Relaxed structures: HfCoNiIn

Films of HfCoNiIn with (110) faces were cut to different thicknesses. Each has the bulk's composition, and bare surfaces. The in-plane lattice was held at the bulk's, and all atoms relaxed.

The (110) surface of HfCoNiIn (F-43m), 4.4 Å film, spin-polarized, relaxed in PBEsol:
8
Lattice="6.1784 0 0 0 4.3688 0 0 0 15.1845" pbc="T T F"
In 6.159 2.184 6.286
Hf 3.086 2.184 6.544
Ni 1.47 0 6.671
Co 4.731 0 6.753
Co 1.642 2.184 8.431
Ni 4.559 2.184 8.514
Hf 6.175 0 8.64
In 3.07 0 8.898

The (110) surface of HfCoNiIn (F-43m), 4.4 Å film, spin-polarized, relaxed in r2SCAN (doubtful):
8
Lattice="6.2584 0 0 0 4.4253 0 0 0 15.1845" pbc="T T F"
In 0.014 2.213 6.302
Co 4.727 0 6.61
Hf 3.099 2.213 6.575
Ni 1.548 0 6.706
Ni 4.677 2.213 8.479
Hf 6.228 0 8.609
Co 1.597 2.213 8.575
In 3.144 0 8.882

The (110) surface of HfCoNiIn (F-43m), 6.6 Å film, spin-polarized, relaxed in PBEsol:
12
Lattice="6.1784 0 0 0 4.3688 0 0 0 17.369" pbc="T T F"
In 6.172 2.184 6.296
Ni 1.492 0 6.643
Co 4.698 0 6.644
Hf 3.091 2.184 6.552
In 3.087 0 8.685
Hf 6.155 0 8.685
Co 1.567 2.184 8.685
Ni 4.623 2.184 8.685
Ni 1.492 0 10.726
Co 4.698 0 10.725
Hf 3.091 2.184 10.817
In 6.172 2.184 11.073

The (110) surface of HfCoNiIn (F-43m), 6.6 Å film, spin-polarized, relaxed in r2SCAN (doubtful):
12
Lattice="6.2584 0 0 0 4.4253 0 0 0 17.369" pbc="T T F"
In 6.257 2.213 6.328
Co 4.738 0 6.542
Hf 3.091 2.213 6.526
Ni 1.554 0 6.639
Hf 0.012 0 8.685
In 3.156 0 8.685
Co 1.586 2.213 8.685
Ni 4.646 2.213 8.685
Ni 1.554 0 10.73
Co 4.738 0 10.827
Hf 3.091 2.213 10.843
In 6.257 2.213 11.042

The (110) surface of HfCoNiIn (F-43m), 8.7 Å film, spin-polarized, relaxed in PBEsol:
16
Lattice="6.1784 0 0 0 4.3688 0 0 0 19.5536" pbc="T T F"
In 6.169 2.184 6.289
Hf 3.097 2.184 6.551
Ni 1.499 0 6.672
Co 4.699 0 6.685
Co 1.547 2.184 8.588
Ni 4.629 2.184 8.623
In 3.087 0 8.731
Hf 6.164 0 8.692
In 6.177 2.184 10.823
Ni 1.54 0 10.93
Hf 3.075 2.184 10.861
Co 4.636 0 10.966
Co 1.61 2.184 12.869
Ni 4.588 2.184 12.882
Hf 0.008 0 13.003
In 3.08 0 13.264
